Computed properties of WTeO6 (Pmmn)

WTeO6 was modelled from MoTeO6 (Pmn21; itself made from MoO3 by substitution) by replacing Mo by W.

rev-vdW-DF2: plane-wave DFT (VASP), gave the structure

Computing times, on virtual CPUs of a shared server
Method | k-points | One run
rev-vdW-DF2 (VASP) | 8×2×8 | 91 s on 16 CPUs
LAK (VASP) | 8×2×8 | 5.1 min on 8 CPUs
One run is the wall time to compute the 16-atom cell from scratch, at fixed geometry with those k-points, plus any analysis of its bands, orbitals and charges, which differs between methods.

Formation energy (eV/atom): rev-vdW-DF2 gives −1.430
Volume per atom (Å³): rev-vdW-DF2 gives 12.20

It has no band gap in rev-vdW-DF2, and the states at the Fermi level are mainly O p.

The crystal is orthorhombic (Pmmn). Its primitive cell in POSCAR format:
WTeO6
1.0
0 3.7981 0
0 0 13.6138
3.7758 0 0
O W Te
12 2 2
Direct
0 0.0266 0.5
0.5 0.5095 0.5
0.5 0.9734 0
0 0.4905 0
0 0.3267 0.5
0.5 0.1913 0.5
0.5 0.6733 0
0 0.8087 0
0 0.1702 0
0.5 0.8298 0.5
0.5 0.335 0
0 0.665 0.5
0 0.1523 0.5
0.5 0.8477 0
0.5 0.375 0.5
0 0.625 0